HfTiWSn (P4mm)

This crystal was built from HfTiNbSn (P4mm) by replacing Nb by W.

Method
Structure relaxed by r2SCAN in a DFT program. Relaxed separately: the hybrid HSE06.

Computing times, on virtual CPUs of a shared AMD EPYC server
Method | k-points | One run
r2SCAN | 10×10×6 | 47 s on 1 CPU
r2SCAN+SOC | 10×10×6 | 75 s on 1 CPU
HSE06 | 8×8×5 | 2.3 min on 2 CPUs
PBEsol+DMFT (w2dynamics) | 16×16×8 | not given
One run is the wall time to compute the 4-atom cell from scratch, at fixed geometry with those k-points, plus any analysis of its bands, orbitals and charges, which differs between methods. DMFT's k-points and times are for primitive cells, which can have fewer atoms, and one run covers its bands and all the iterations of its loop.

The plasma energy is the unscreened one, from the bands' slopes on the Fermi surface, which was sampled on a fine grid of its own, and not on the k-mesh. It is not the plasmon's energy, which is shifted by transitions between bands. Among metals that have been measured, Drude fits to optical data mostly come within 10% of such values for simple and noble metals. They are up to about 40% lower for transition metals and their compounds, and lower still for strongly correlated ones. The mean over directions is a root mean square. Spin-orbit coupling can matter with Hf and W: in tests on metals with 5d elements, it lowered the plasma energy by 5% typically and 17% at most. The resistivity is only the part that phonons cause in a perfect, ordered crystal, by the Boltzmann equation with harmonic phonons and no thermal expansion. In tests, half of 74 compounds measured 1.1 to 2 times r2SCAN's value, or 1.2 to 2.1 times PBEsol's, in part from their defects. A quarter measured more, carbides often several times as much, and a few about a third less than was computed. Spin-orbit coupling is left out, and can matter with Hf or W: in tests with Ta, W, Re, Ir and Pt, leaving it out put the resistivity 4 to 36% low. The mean over directions is the inverse of the mean conductivity, and is near a polycrystal's value. HSE06 tends to make a metal's bands too wide and its moments too large, so a GGA is often nearer to measurement.

Structure
The crystal is tetragonal (P4mm). Its primitive cell in extended XYZ format, in Å:
4
Lattice="3.4337 0 0 0 3.4337 0 0 0 6.2868" pbc="T T T"
Ti 0 0 2.943
W 1.717 1.717 1.537
Sn 1.717 1.717 4.529
Hf 0 0 0.025

Properties
Property | Method and value
Formation energy (eV/atom) | r2SCAN gives −0.211, HSE06 gives −0.204
Volume per atom (Å³) | r2SCAN gives 18.53, HSE06 gives 18.47
Resistivity from phonons at 300 K (mean over directions), in μΩ cm | r2SCAN gives 35.6
Drude plasma energy (mean over directions), in eV | r2SCAN gives 3.41

It has no band gap in r2SCAN, and the states at the Fermi level are mainly Ti d and Hf d. It has none in HSE06 either. Dynamical mean-field theory (PBEsol+DMFT in w2dynamics; U = 3.7 eV and J = 0.57 eV on Ti d) describes the paramagnet at 600 K. Such results depend on U and J. The paramagnet is a Fermi liquid. It has a mass enhancement of 1.1 and no large unscreened d moment.

Stability
At 0 K, r2SCAN finds no imaginary vibration in a supercell of 128 atoms.